Relaxed structures: PbSiGe2

A uniaxial stress strained PbSiGe2 along [110]. Positive strain is tensile. Indices refer to the conventional cell of the ordered crystal (P-4m2). On the cubic axes of the simpler crystal in which Si and Pb aren't told apart, [110] is of the type <100>. The atoms and the rest of the lattice relaxed, so that the only stress is the imposed one.

PbSiGe2 (P-4m2), relaxed in PBEsol (Quantum ESPRESSO):
{"group": "P-4m2", "cell": {"a": 4.15, "c": 24.015}, "sites": [["Ge", "1a", 0, 0, 0], ["Ge", "1d", 0, 0, 0.5], ["Ge", "2e", 0, 0, 0.2503], ["Ge", "2f", 0.5, 0.5, 0.1415], ["Ge", "2f", 0.5, 0.5, 0.3911], ["Pb", "2g", 0, 0.5, 0.6794], ["Pb", "2g", 0, 0.5, 0.9298], ["Si", "2g", 0, 0.5, 0.1958], ["Si", "2g", 0, 0.5, 0.445]]}

PbSiGe2 (P-4m2), -1% uniaxial strain along [110], relaxed in PBEsol (Quantum ESPRESSO):
{"group": "C222", "cell": {"a": 5.81, "b": 5.89, "c": 24.094}, "sites": [["Ge", "2a", 0, 0, 0], ["Ge", "2d", 0, 0, 0.5], ["Ge", "4i", 0, 0, 0.2503], ["Ge", "4j", 0, 0.5, 0.1415], ["Ge", "4j", 0, 0.5, 0.391], ["Pb", "4k", 0.25, 0.25, 0.6794], ["Pb", "4k", 0.25, 0.25, 0.9298], ["Si", "4k", 0.25, 0.25, 0.1958], ["Si", "4k", 0.25, 0.25, 0.445]]}

PbSiGe2 (P-4m2), -2% uniaxial strain along [110], relaxed in PBEsol (Quantum ESPRESSO):
{"group": "C222", "cell": {"a": 5.752, "b": 5.912, "c": 24.177}, "sites": [["Ge", "2a", 0, 0, 0], ["Ge", "2d", 0, 0, 0.5], ["Ge", "4i", 0, 0, 0.2503], ["Ge", "4j", 0, 0.5, 0.1415], ["Ge", "4j", 0, 0.5, 0.391], ["Pb", "4k", 0.25, 0.25, 0.6794], ["Pb", "4k", 0.25, 0.25, 0.9298], ["Si", "4k", 0.25, 0.25, 0.1958], ["Si", "4k", 0.25, 0.25, 0.445]]}

PbSiGe2 (P-4m2), -3% uniaxial strain along [110], relaxed in PBEsol (Quantum ESPRESSO):
{"group": "C222", "cell": {"a": 5.693, "b": 5.932, "c": 24.268}, "sites": [["Ge", "2a", 0, 0, 0], ["Ge", "2d", 0, 0, 0.5], ["Ge", "4i", 0, 0, 0.2503], ["Ge", "4j", 0, 0.5, 0.1415], ["Ge", "4j", 0, 0.5, 0.391], ["Pb", "4k", 0.25, 0.25, 0.6794], ["Pb", "4k", 0.25, 0.25, 0.9298], ["Si", "4k", 0.25, 0.25, 0.1958], ["Si", "4k", 0.25, 0.25, 0.4449]]}

PbSiGe2 (P-4m2), -3% uniaxial strain along [110], other dimensions held, relaxed in PBEsol (Quantum ESPRESSO):
{"group": "C222", "cell": {"a": 5.693, "b": 5.869, "c": 24.017}, "sites": [["Ge", "2a", 0, 0, 0], ["Ge", "2d", 0, 0, 0.5], ["Ge", "4i", 0, 0, 0.2502], ["Ge", "4j", 0, 0.5, 0.1415], ["Ge", "4j", 0, 0.5, 0.3911], ["Pb", "4k", 0.25, 0.25, 0.6794], ["Pb", "4k", 0.25, 0.25, 0.9298], ["Si", "4k", 0.25, 0.25, 0.1958], ["Si", "4k", 0.25, 0.25, 0.4449]]}
